Magnetic moments of Rb2MnV4O13 (I4mm)

The starting structure is that of Cs2V5O13 (I4mm), with the V on one of its sites replaced by Mn, and Cs replaced by Rb.

Method
VASP relaxed the atoms and the lattice in PBE+U, with PBE PAW potentials (O, V_pv, Mn_pv, Rb_sv), a 520 eV cutoff, Gaussian smearing of 0.05 eV, U = 3.25 eV on V d, U = 3.9 eV on Mn d and 4×4×4 k-points along the computed cell's own vectors. r2SCAN was run once at that geometry, with no U, from the same starting spins. The spins are collinear and spin–orbit coupling is left out, so no moment has an orbital part. An atom's moment is the part within a sphere round it, so the atoms' moments needn't add up to the cell's. In a test, such moments on V to Ni lay typically 0.2 to 0.4 μB from measured ordered moments.

Computing times, on virtual CPUs of a shared server
Method | k-points | Work | Runs | Total CPU time
PBE+U (VASP) | 4×4×4 | 1 cell of 20 atoms, relaxed | 3 | 64 min
r2SCAN (VASP) | 4×4×4 | 1 cell of 20 atoms, fixed geometry | 1 | 81 min
A total includes any relaxation, mostly from another method's geometry, and further runs for band edges, spin states, other properties or references, whose cells and meshes can differ.

The PBE+U formation energy is against the pure elements, each relaxed by the same method but with no U on V or Mn. It includes the fitted corrections of Wang et al. (2021) that the Materials Project uses: −0.687 eV for each O, −1.700 eV for each V and −1.668 eV for each Mn. In a test on known compounds, such values lay typically 0.05 eV per atom from measured enthalpies, and over 0.18 in one case of ten. It doesn't show whether the crystal is stable against other compounds.

Structure
The crystal is tetragonal, I4mm (No. 107), with a = 7.884 Å, c = 11.377 Å. These and the sites are of the conventional cell, and the computed one has 20 atoms.

Element | Site | Position | Spin moment in PBE+U (μB) | Spin moment in r2SCAN (μB)
O | 8d | 0, 0.2712, 0.9815 | 0.00 | 0.00
O | 8c | 0.2901, 0.2901, 0.1284 | −0.01 | 0.00
O | 8c | 0.1707, 0.1707, 0.3887 | −0.02 | 0.00
O | 2a | 0, 0, 0.2150 | 0.15 | 0.30
V | 8c | 0.2236, 0.2236, 0.0002 | 0.02 | 0.02
Mn | 2a | 0, 0, 0.3630 | 2.74 | 2.47
Rb | 4b | 0, 1/2, 0.2484 | 0.00 | 0.00

Results
Net spin moment of the 20-atom cell: PBE+U gives 3.00 μB, r2SCAN gives 3.00 μB
Formation energy: PBE+U gives −2.232 eV/atom
Volume: PBE+U gives 17.68 Å³ per atom

In PBE+U the state given has parallel spins, and a gap at the computed k-points. Its spins started with sizes of 3 μB on V and 5 μB on Mn. The crystal was relaxed from a start with parallel spins. No other order was tried, so the true one is left open. The relaxation kept the symmetry of the atoms and their starting spins. Any distortions of under 0.02 Å were then averaged out.